Relaxed structures: Cd3Hg3Se2Te4

One point defect at a time was put into Cd3Hg3Se2Te4: Hg vacancy (site 1 of 3); Hg vacancy (site 2 of 3); Hg vacancy (site 3 of 3). The perfect cell has 36 atoms. Its lattice was held, and the atoms relaxed.

Cd3Hg3Se2Te4 (P3m1), relaxed in PBE (Quantum ESPRESSO):
{"group": "P3m1", "cell": {"a": 4.609, "c": 22.528}, "sites": [["Cd", "1a", 0, 0, 0.5133], ["Cd", "1b", "1/3", "2/3", 0.8208], ["Cd", "1c", "2/3", "1/3", 0.1666], ["Hg", "1a", 0, 0, 0.9928], ["Hg", "1b", "1/3", "2/3", 0.3392], ["Hg", "1c", "2/3", "1/3", 0.6674], ["Se", "1b", "1/3", "2/3", 0.7018], ["Se", "1c", "2/3", "1/3", 0.546], ["Te", "1a", 0, 0, 0.3851], ["Te", "1a", 0, 0, 0.8659], ["Te", "1b", "1/3", "2/3", 0.2116], ["Te", "1c", "2/3", "1/3", 0.0396]]}

A neutral Hg vacancy (site 1 of 3) in Cd3Hg3Se2Te4 (P3m1), 36-atom cell, relaxed in PBE (Quantum ESPRESSO):
{"group": "P31m", "cell": {"a": 7.982, "c": 22.528}, "sites": [["Cd", "1a", 0, 0, 0.4871], ["Cd", "2b", "1/3", "2/3", 0.4868], ["Cd", "3c", 0, 0.3217, 0.1744], ["Cd", "3c", 0, 0.6655, 0.8413], ["Hg", "2b", "1/3", "2/3", 0.9981], ["Hg", "3c", 0, 0.3341, 0.665], ["Hg", "3c", 0, 0.6671, 0.3296], ["Se", "3c", 0, 0.3331, 0.2953], ["Se", "3c", 0, 0.6667, 0.4531], ["Te", "1a", 0, 0, 0.1217], ["Te", "1a", 0, 0, 0.617], ["Te", "2b", "1/3", "2/3", 0.1308], ["Te", "2b", "1/3", "2/3", 0.6165], ["Te", "3c", 0, 0.3334, 0.7923], ["Te", "3c", 0, 0.7002, 0.9666]]}

A neutral Hg vacancy (site 2 of 3) in Cd3Hg3Se2Te4 (P3m1), 36-atom cell, relaxed in PBE (Quantum ESPRESSO):
{"group": "P31m", "cell": {"a": 7.982, "c": 22.528}, "sites": [["Cd", "1a", 0, 0, 0.8338], ["Cd", "2b", "1/3", "2/3", 0.8341], ["Cd", "3c", 0, 0.3261, 0.4798], ["Cd", "3c", 0, 0.6636, 0.1862], ["Hg", "2b", "1/3", "2/3", 0.3248], ["Hg", "3c", 0, 0.3331, 0.0107], ["Hg", "3c", 0, 0.6668, 0.659], ["Se", "1a", 0, 0, 0.4486], ["Se", "2b", "1/3", "2/3", 0.4529], ["Se", "3c", 0, 0.6646, 0.3026], ["Te", "1a", 0, 0, 0.9613], ["Te", "2b", "1/3", "2/3", 0.9616], ["Te", "3c", 0, 0.3309, 0.1367], ["Te", "3c", 0, 0.3332, 0.6127], ["Te", "3c", 0, 0.6665, 0.7878]]}

A neutral Hg vacancy (site 3 of 3) in Cd3Hg3Se2Te4 (P3m1), 36-atom cell, relaxed in PBE (Quantum ESPRESSO):
{"group": "P31m", "cell": {"a": 7.982, "c": 22.528}, "sites": [["Cd", "1a", 0, 0, 0.1809], ["Cd", "2b", "1/3", "2/3", 0.1805], ["Cd", "3c", 0, 0.3244, 0.8275], ["Cd", "3c", 0, 0.6654, 0.4945], ["Hg", "2b", "1/3", "2/3", 0.6492], ["Hg", "3c", 0, 0.334, 0.3372], ["Hg", "3c", 0, 0.6672, 0.0056], ["Se", "1a", 0, 0, 0.3], ["Se", "2b", "1/3", "2/3", 0.2995], ["Se", "3c", 0, 0.3344, 0.4575], ["Te", "1a", 0, 0, 0.7776], ["Te", "2b", "1/3", "2/3", 0.7847], ["Te", "3c", 0, 0.3333, 0.9574], ["Te", "3c", 0, 0.6669, 0.1334], ["Te", "3c", 0, 0.7014, 0.621]]}
